Computed properties of V2TaNbC4 (C2/m)

V2TaNbC4 was built from V2TaMoC4 (C2/m; itself made from HfTaC2 by substitution) by replacing Mo by Nb.

PBEsol: plane-wave DFT (VASP), gave the structure
PET-OMat-S: machine-learned potential, relaxed for itself

Computing times, on virtual CPUs of a shared Intel Xeon (Granite Rapids) server
Method | k-points | One run
PBEsol (VASP) | 12×12×7 | not given
r2SCAN (our DFT code) | 12×12×7 | 2.9 min on 1 CPU
PET-OMat-S | n/a | under 1 s on 1 CPU
One run is the wall time to compute the 8-atom cell from scratch, at fixed geometry with those k-points, plus any analysis of its bands, orbitals and charges, which differs between methods.

The density of states is a broadened average over interpolated bands, and can be 20% or more from the value at the Fermi level itself. The formation energy's elemental references include diamond-cubic C.

The crystal is monoclinic (C2/m). Its primitive cell in POSCAR format:
V2TaNbC4
1.0
4.9976 -1.5253 -0.0139
4.9976 1.5253 -0.0139
-0.9159 0 5.2019
C V Nb Ta
4 2 1 1
Direct
0.8674 0.8674 0.1235
0.1326 0.1326 0.8765
0.3679 0.3679 0.6216
0.6321 0.6321 0.3784
0.7506 0.7506 0.7517
0.2494 0.2494 0.2483
0.5 0.5 0
0 0 0.5

Method | Formation energy (eV/atom) | Volume per atom (Å³) | Bulk modulus (GPa) | Density of states at E_F (states/eV per atom)
PBEsol | −0.555 | 9.91 | n/a | 0.42
PET-OMat-S | −0.488 | 10.22 | 281 | n/a

It has no band gap in PBEsol.

At 0 K, PET-OMat-S finds no imaginary vibration in a supercell of 64 atoms.